Cubic Sc6SnSiO2 from first principles

This crystal was derived from Sc3SnO (Pm-3m) by replacing 50% of the Sn by Si in an ordered pattern.

How was it computed?
Structure relaxed by r2SCAN in our DFT code. Relaxed separately: the hybrid HSE06 (our DFT code) and PBEsol (our DFT code).

Computing times, on virtual CPUs of a shared AMD EPYC server
Method | k-points | One run
r2SCAN (our DFT code) | 7×7×7 | 27 s on 1 CPU
r2SCAN (VASP) | 7×7×7 | not given
PBEsol (our DFT code) | 7×7×7 | 16 s on 1 CPU
r2SCAN (our DFT code, second run) | 7×7×7 | 15 s on 1 CPU
rMS-RPBEl (VASP) | 7×7×7 | not given
HSE06 (our DFT code) | 7×7×7 | 28 s on 8 CPUs
HSE12s (our DFT code) | 7×7×7 | 30 s on 8 CPUs
One run is the wall time to compute the 10-atom cell from scratch, at fixed geometry with those k-points, plus any analysis of its bands, orbitals and charges, which differs between methods.

HSE06 tends to make a metal's bands too wide and its moments too large, so a GGA is often nearer to measurement. The density of states is a broadened average over interpolated bands, and can be 20% or more from the value at the Fermi level itself.

What does the calculation predict?
Property | Method and value
Formation energy (eV/atom) | r2SCAN gives −1.601, HSE06 gives −1.486, PBEsol gives −1.593
Volume per atom (Å³) | r2SCAN gives 16.69, HSE06 gives 16.62, PBEsol gives 16.26
Bulk modulus (GPa) | HSE06 gives 114, PBEsol gives 115
Density of states within 0.4 eV of E_F (states/eV per atom) | r2SCAN gives 0.89, HSE06 gives 0.76, PBEsol gives 0.90
Shear modulus (GPa) | PBEsol gives 44
Debye temperature from elasticity (K) | PBEsol gives 410

It has no band gap in r2SCAN, and the states at the Fermi level are mainly Sc d. It has none in HSE06 or HSE12s either.

What is known of its stability?
At 0 K, r2SCAN finds no imaginary vibration at the zone centre, though the machine-learned potential MACE-MPA-0 finds it unstable, with imaginary vibration at the zone centre (down to 45i cm⁻¹). Its r2SCAN energy of mixing from Sc3SnO and Sc3SiO in the Pm-3m structure is +12 meV/atom.

Where are the atoms?
The crystal is cubic (Fm-3m). Its primitive cell in fractional coordinates:
a, b, c = 6.181, 6.181, 6.181 Å; α, β, γ = 60°, 90°, 60°
O 0.25 0.5 0.75
O 0.75 0.5 0.25
Sc 0 0.5 0
Sc 0.5 0.5 0.5
Sc 0.5 0 0
Sc 0 0 0.5
Sc 0 0.5 0.5
Sc 0.5 0.5 0
Si 0 0 0
Sn 0.5 0 0.5